Gd3Ag4Pb4 (C2/m)

The starting structure is that of Er3Cu4Sn4 (C2/m), with Er replaced by Gd, Cu replaced by Ag, and Sn replaced by Pb.

Method
VASP relaxed the atoms and the lattice in PBE+U, with PBE PAW potentials (Ag, Gd, Pb_d), a 520 eV cutoff, Gaussian smearing of 0.1 eV, U = 6 eV on Gd f and 6×4×2 k-points along the computed cell's own vectors. The spins are collinear and spin–orbit coupling is left out, so no moment has an orbital part. An atom's moment is the part within a sphere round it, so the atoms' moments needn't add up to the cell's. In a test, a search of spin orders like the one below ended with antiparallel spins for three in four known antiferromagnets, and with parallel ones for seven in eight ferromagnets.

Computing times, on virtual CPUs of a shared Intel Xeon server
Method | k-points | Work | Runs | Total CPU time
PBE+U (VASP) | 6×4×2 | 1 cell of 22 atoms, relaxed | 8 | 70 h
A total includes any relaxation, mostly from another method's geometry, and further runs for band edges, spin states, other properties or references, whose cells and meshes can differ.

The PBE+U formation energy is against the pure elements, each relaxed by the same method, and has no fitted corrections. In a test on known compounds, such values lay typically 0.05 eV per atom from measured enthalpies, and over 0.18 in one case of ten. It doesn't show whether the crystal is stable against other compounds.

Structure
The crystal is monoclinic (C2/m). Its 22-atom cell in fractional coordinates:
a, b, c = 4.688, 7.516, 15.942 Å; α, β, γ = 87.55°, 90°, 90°
Ag 0.5 0.8345 0.1395
Ag 0 0.6655 0.3605
Ag 0.5 0.1997 0.1977
Ag 0 0.3003 0.3023
Ag 0 0.3345 0.6395
Ag 0.5 0.1655 0.8605
Ag 0 0.6997 0.6977
Ag 0.5 0.8003 0.8023
Gd 0 0 0
Gd 0.5 0.9784 0.3753
Gd 0 0.5216 0.1247
Gd 0.5 0.5 0.5
Gd 0 0.4784 0.8753
Gd 0.5 0.0216 0.6247
Pb 0.5 0.5451 0.2762
Pb 0 0.9549 0.2238
Pb 0 0.2024 0.4778
Pb 0.5 0.2976 0.0222
Pb 0 0.0451 0.7762
Pb 0.5 0.4549 0.7238
Pb 0.5 0.7024 0.9778
Pb 0 0.7976 0.5222

Spin moments in μB, in the same order of atoms:
PBE+U: 0.00 0.00 0.00 0.00 0.00 0.00 0.00 0.00 6.95 −6.95 6.95 −6.95 6.95 −6.95 0.00 0.00 0.03 −0.03 0.00 0.00 −0.03 0.03

Results
Net spin moment of the 22-atom cell: PBE+U gives 0.00 μB
Formation energy: PBE+U gives −0.296 eV/atom
Volume: PBE+U gives 25.51 Å³ per atom

In PBE+U the state given has antiparallel spins that cancel, and no gap or one of under 0.1 eV. Its spins started with sizes of 7 μB on Gd. The cell was doubled to hold this order. The crystal was first relaxed from a start with parallel spins, and two other patterns of signs were then tried at that geometry. The lower lay 10 meV per atom of Gd below the first state, so it was relaxed in its turn and is the one given. The first had parallel spins, with a net moment of 42.61 μB for this cell. So small a difference leaves the true order open. The relaxation kept the symmetry of the atoms and their starting spins. Any distortions of under 0.02 Å were then averaged out.